Relaxed structures: AlPTe2Se2

In AlPTe2Se2, a fraction x of the Al atoms was replaced by Ga. Every composition used one cell of 12 atoms with 2 of these sites, and the atoms and the lattice relaxed.

AlPTe2Se2 (P1), relaxed in LDA (VASP) (doubtful: it relaxed to a cell whose proportions differ from the given one's by over 8%):
12
Lattice="2.8514 -2.8506 5.0432 -2.8454 2.8679 5.0494 -5.6375 -5.7161 0.3398" pbc="T T T"
Te -1.624 -1.674 1.142
Se -4.201 -4.179 1.588
P -5.521 -2.779 2.756
Se -4.383 -1.269 3.971
Se -4.353 -6.986 4.138
Te -1.195 -4.285 4.057
Te -6.862 -4.283 4.23
Al -2.921 -2.678 5.239
Al -2.891 -8.395 5.405
Te -4.439 -4.524 6.359
Se -1.38 -1.312 6.464
P -2.699 0.087 7.633

AlPTe2Se2 (P1), relaxed in vdW-DF3-opt1 (Quantum ESPRESSO) (doubtful: it relaxed to a cell whose proportions differ from the given one's by over 8%):
12
Lattice="2.8782 -2.8933 5.1091 -2.8903 2.909 5.1259 -5.6972 -5.7877 0.3573" pbc="T T T"
Te -1.649 -1.678 1.159
Se -4.272 -4.234 1.636
P -5.594 -2.804 2.806
Se -4.403 -1.307 4.01
Te -1.211 -4.33 4.128
Se -4.368 -7.102 4.18
Te -6.943 -4.322 4.315
Al -2.96 -2.723 5.324
Al -2.925 -8.518 5.494
Te -4.503 -4.564 6.455
Se -1.43 -1.332 6.575
P -2.752 0.098 7.744

AlPTe2Se2 (P1), relaxed in SCAN (GPAW):
12
Lattice="3.0303 -3.0544 4.8955 -3.064 3.0541 4.9155 -5.9801 -6.0543 0.3613" pbc="T T T"
Te -1.551 -1.717 1.18
Se -4.632 -4.375 1.556
P -5.927 -2.958 2.715
Se 1.404 -1.55 3.634
Se -4.633 -1.523 3.825
Te -1.295 -4.43 3.961
Te -7.332 -4.403 4.151
Al -3.097 -2.876 5.097
Al -3.039 -8.957 5.268
Te -4.558 -4.744 6.266
Se -1.659 -1.348 6.281
P -2.954 0.069 7.44

AlPTe2Se2 (P1), relaxed in WC (SIESTA) (doubtful: it relaxed to a cell whose proportions differ from the given one's by over 8%):
12
Lattice="2.899 -2.902 5.1221 -2.9129 2.9277 5.1465 -5.7418 -5.8165 0.3531" pbc="T T T"
Te -1.668 -1.677 1.168
Se -4.31 -4.246 1.631
Se -4.425 -1.308 4.018
Te -1.211 -4.356 4.141
Se -4.39 -7.131 4.182
Te -6.988 -4.349 4.33
Al -2.978 -2.747 5.337
Al -2.943 -8.57 5.501
Te -4.546 -4.573 6.478
Se -1.446 -1.325 6.589
P -2.792 0.113 7.771
P -2.757 -5.71 7.936

AlGaP2Te4Se4 (P1), relaxed in PBEsol (our DFT code):
12
Lattice="2.8861 -2.9075 5.0345 -2.9187 2.9245 5.0662 -5.7249 -5.8085 0.3624" pbc="T T T"
Te -1.625 -1.689 1.168
Se -4.313 -4.234 1.654
P -5.636 -2.813 2.782
Se 1.324 -1.344 3.745
Se -4.456 -1.316 3.966
Te -1.221 -4.314 4.074
Te -6.969 -4.307 4.268
Al -2.994 -2.731 5.25
Ga -2.939 -8.573 5.423
Te -4.504 -4.598 6.368
Se -1.477 -1.322 6.484
P -2.788 0.091 7.649

AlGaP2Te4Se4 (P1), relaxed in r2SCAN (our DFT code):
12
Lattice="3.0629 -3.092 4.8969 -3.1063 3.073 4.9114 -6.0383 -6.0957 0.3782" pbc="T T T"
Te -1.54 -1.698 1.236
Se -4.695 -4.395 1.587
P -5.996 -2.981 2.727
Se 1.425 -1.599 3.619
Se -4.683 -1.558 3.832
Te -1.329 -4.461 3.947
Te -7.42 -4.431 4.139
Al -3.129 -2.91 5.096
Ga -3.055 -9.063 5.281
Te -4.579 -4.773 6.292
Se -1.706 -1.356 6.27
P -2.996 0.054 7.444

AlGaP2Te4Se4 (P1), relaxed in LDA (VASP) (doubtful: it relaxed to a cell whose proportions differ from the given one's by over 8%):
12
Lattice="2.8372 -2.8331 5.0702 -2.8372 2.8553 5.0851 -5.6099 -5.6803 0.343" pbc="T T T"
Te -1.63 -1.656 1.164
Se -4.176 -4.152 1.627
P -5.501 -2.75 2.776
Se -4.366 -1.241 3.998
Se -4.316 -6.94 4.144
Te -1.191 -4.262 4.08
Te -6.823 -4.263 4.258
Al -2.915 -2.656 5.267
Ga -2.872 -8.367 5.438
Te -4.436 -4.495 6.387
Se -1.375 -1.297 6.499
P -2.691 0.095 7.681

AlGaP2Te4Se4 (P1), relaxed in vdW-DF3-opt1 (Quantum ESPRESSO) (doubtful: it relaxed to a cell whose proportions differ from the given one's by over 8%):
12
Lattice="2.8663 -2.8785 5.1346 -2.8862 2.8995 5.1614 -5.6761 -5.7578 0.3612" pbc="T T T"
Te -1.667 -1.668 1.177
Se -4.245 -4.207 1.677
P -5.574 -2.777 2.826
Se -4.39 -1.281 4.04
Se -4.346 -7.059 4.177
Te -1.209 -4.309 4.153
Te -6.902 -4.308 4.342
Al -2.959 -2.703 5.355
Ga -2.913 -8.498 5.524
Te -4.502 -4.542 6.481
Se -1.431 -1.319 6.614
P -2.753 0.107 7.791

AlGaP2Te4Se4 (P1), relaxed in SCAN (GPAW):
12
Lattice="3.0198 -3.0376 4.9182 -3.0599 3.0471 4.949 -5.9578 -6.0222 0.3613" pbc="T T T"
Te -1.563 -1.697 1.209
Se -4.605 -4.343 1.59
P -5.908 -2.93 2.73
Se 1.407 -1.532 3.622
Se -4.618 -1.494 3.845
Te -1.29 -4.409 3.983
Te -7.292 -4.383 4.175
Al -3.097 -2.857 5.123
Ga -3.023 -8.936 5.288
Te -4.563 -4.722 6.291
Se -1.66 -1.335 6.315
P -2.949 0.08 7.484

AlGaP2Te4Se4 (P1), relaxed in WC (SIESTA) (doubtful: it relaxed to a cell whose proportions differ from the given one's by over 8%):
12
Lattice="2.8881 -2.8916 5.1506 -2.915 2.9244 5.1893 -5.7221 -5.7911 0.3595" pbc="T T T"
Te -1.684 -1.667 1.193
Se -4.286 -4.219 1.683
Se -4.41 -1.28 4.047
Se -4.366 -7.103 4.183
Te -1.214 -4.338 4.172
Te -6.947 -4.33 4.367
Al -2.982 -2.73 5.371
Ga -2.927 -8.559 5.542
Te -4.552 -4.556 6.504
Se -1.459 -1.312 6.637
P -2.803 0.12 7.83
P -2.753 -5.668 7.988

GaPTe2Se2 (P1), relaxed in HSE06 (our DFT code):
12
Lattice="3.0691 -3.106 4.8979 -3.1307 3.0835 4.9216 -6.0594 -6.1107 0.3917" pbc="T T T"
Te -1.533 -1.713 1.234
Se -4.741 -4.39 1.593
P -6.032 -2.988 2.744
Se 1.428 -1.619 3.61
Se -4.701 -1.58 3.818
Te -1.317 -4.46 3.951
Te -7.447 -4.421 4.159
Ga -3.146 -2.946 5.108
Ga -3.075 -9.096 5.292
Te -4.594 -4.78 6.34
Se -1.742 -1.346 6.307
P -3.033 0.056 7.458

GaPTe2Se2 (P1), relaxed in PBEsol (our DFT code):
12
Lattice="2.8739 -2.8894 5.065 -2.9131 2.9146 5.1069 -5.704 -5.7769 0.3643" pbc="T T T"
Te -1.638 -1.684 1.161
Se -4.302 -4.205 1.657
P -5.62 -2.793 2.802
Se -4.425 -1.307 3.969
Se -4.383 -7.098 4.13
Te -1.201 -4.298 4.101
Te -6.946 -4.285 4.304
Ga -2.979 -2.734 5.291
Ga -2.937 -8.525 5.452
Te -4.51 -4.56 6.429
Se -1.469 -1.304 6.56
P -2.787 0.109 7.706

GaPTe2Se2 (P1), relaxed in LDA (VASP) (doubtful: it relaxed to a cell whose proportions differ from the given one's by over 8%):
12
Lattice="2.8213 -2.8185 5.1011 -2.8277 2.8419 5.1222 -5.5835 -5.6508 0.3492" pbc="T T T"
Te -1.641 -1.647 1.158
Se -4.156 -4.128 1.635
P -5.477 -2.731 2.798
Se -4.328 -1.236 4.009
Te -1.178 -4.248 4.106
Se -4.295 -6.891 4.173
Te -6.794 -4.243 4.291
Ga -2.898 -2.667 5.309
Ga -2.866 -8.322 5.473
Te -4.436 -4.461 6.444
Se -1.367 -1.291 6.573
P -2.688 0.106 7.735

GaPTe2Se2 (P1), relaxed in WC (SIESTA) (doubtful: it relaxed to a cell whose proportions differ from the given one's by over 8%):
12
Lattice="2.8819 -2.8753 5.1805 -2.9172 2.9185 5.2321 -5.7134 -5.7639 0.3612" pbc="T T T"
Te -1.697 -1.664 1.18
Se -4.294 -4.193 1.689
Se -4.395 -1.274 4.046
Se -4.352 -7.053 4.201
Te -1.186 -4.323 4.204
Te -6.942 -4.308 4.41
Ga -2.974 -2.737 5.413
Ga -2.932 -8.516 5.568
Te -4.571 -4.524 6.567
Se -1.455 -1.289 6.715
P -2.806 0.143 7.888
P -2.764 -5.635 8.042
